Relaxed structures: GaAs

The amount of Ge in strained GaAs was varied, by putting it in place of one As atom in cells of 32, 16 and 8 atoms. In each cell the atoms and the lattice normal to the strained plane relaxed.

Ge substituting for As in GaAs (I-4m2), under +1% of biaxial strain in the (001) plane, 6.25% Ge, relaxed in PBE (GPAW):
{"group": "I-42m", "cell": {"a": 11.651, "c": 11.434}, "sites": [["As", "2b", 0, 0, 0.5], ["As", "4c", 0, 0.5, 0], ["As", "8i", 0.2498, 0.2498, 0.4992], ["As", "16j", 0.0007, 0.2501, 0.7499], ["Ga", "8i", 0.1232, 0.1232, 0.8772], ["Ga", "8i", 0.1247, 0.1247, 0.3745], ["Ga", "16j", 0.1248, 0.3745, 0.1248], ["Ge", "2a", 0, 0, 0]]}

Ge substituting for As in GaAs (I-4m2), under +1% of biaxial strain in the (001) plane, 12.5% Ge, relaxed in PBE (GPAW):
{"group": "I-4m2", "cell": {"a": 8.239, "c": 11.448}, "sites": [["As", "2b", 0, 0, 0.5], ["As", "4f", 0, 0.5, 0.5012], ["As", "8h", 0.2488, 0.2512, 0.75], ["Ga", "8i", 0, 0.2466, 0.877], ["Ga", "8i", 0, 0.2507, 0.3745], ["Ge", "2a", 0, 0, 0]]}

Ge substituting for As in GaAs (I-4m2), under +1% of biaxial strain in the (001) plane, 25% Ge, relaxed in PBE (GPAW) (doubtful):
{"group": "I-42m", "cell": {"a": 5.826, "c": 11.523}, "sites": [["As", "2b", 0, 0, 0.5], ["As", "4d", 0, 0.5, 0.25], ["Ga", "8i", 0.2481, 0.2481, 0.124], ["Ge", "2a", 0, 0, 0]]}
